Relaxed structures: Si3N4

Biaxial strain was applied to Si3N4 in the (0001) plane. Positive strain is tensile. The atoms and the rest of the lattice relaxed, so that the only stress is the imposed one.

Si3N4 (P31c), -0.8% biaxial strain in the (0001) plane, relaxed in PBEsol:
{"group": "P31c", "cell": {"a": 7.709, "c": 5.66}, "sites": [["N", "2a", 0, 0, 0.0103], ["N", "2b", "1/3", "2/3", 0.8614], ["N", "6c", 0.002, 0.6837, 0.7641], ["N", "6c", 0.0453, 0.3895, 0.5316], ["Si", "6c", 0.0817, 0.5105, 0.8036], ["Si", "6c", 0.0849, 0.8312, 0.5113]]}

Si3N4 (P31c), -1.6% biaxial strain in the (0001) plane, relaxed in PBEsol:
{"group": "P31c", "cell": {"a": 7.647, "c": 5.689}, "sites": [["N", "2a", 0, 0, 0.4897], ["N", "2b", "1/3", "2/3", 0.1378], ["N", "6c", 0.0002, 0.3177, 0.2366], ["N", "6c", 0.0454, 0.6559, 0.4679], ["Si", "6c", 0.0808, 0.5716, 0.1966], ["Si", "6c", 0.0838, 0.254, 0.4885]]}

Si3N4 (P31c), -2.4% biaxial strain in the (0001) plane, relaxed in PBEsol:
{"group": "P31c", "cell": {"a": 7.585, "c": 5.718}, "sites": [["N", "2a", 0, 0, 0.0102], ["N", "2b", "1/3", "2/3", 0.8632], ["N", "6c", 0.0018, 0.683, 0.2628], ["N", "6c", 0.0456, 0.3896, 0.5325], ["Si", "6c", 0.0799, 0.5077, 0.8031], ["Si", "6c", 0.0826, 0.8282, 0.5117]]}

Si3N4 (P31c), -2.4% biaxial strain in the (0001) plane, other dimensions held, relaxed in PBEsol:
{"group": "P31c", "cell": {"a": 7.585, "c": 5.633}, "sites": [["N", "2a", 0, 0, 0.0082], ["N", "2b", "1/3", "2/3", 0.8675], ["N", "6c", 0.0026, 0.6825, 0.261], ["N", "6c", 0.0456, 0.389, 0.5333], ["Si", "6c", 0.0807, 0.5088, 0.8048], ["Si", "6c", 0.0833, 0.8292, 0.5103]]}
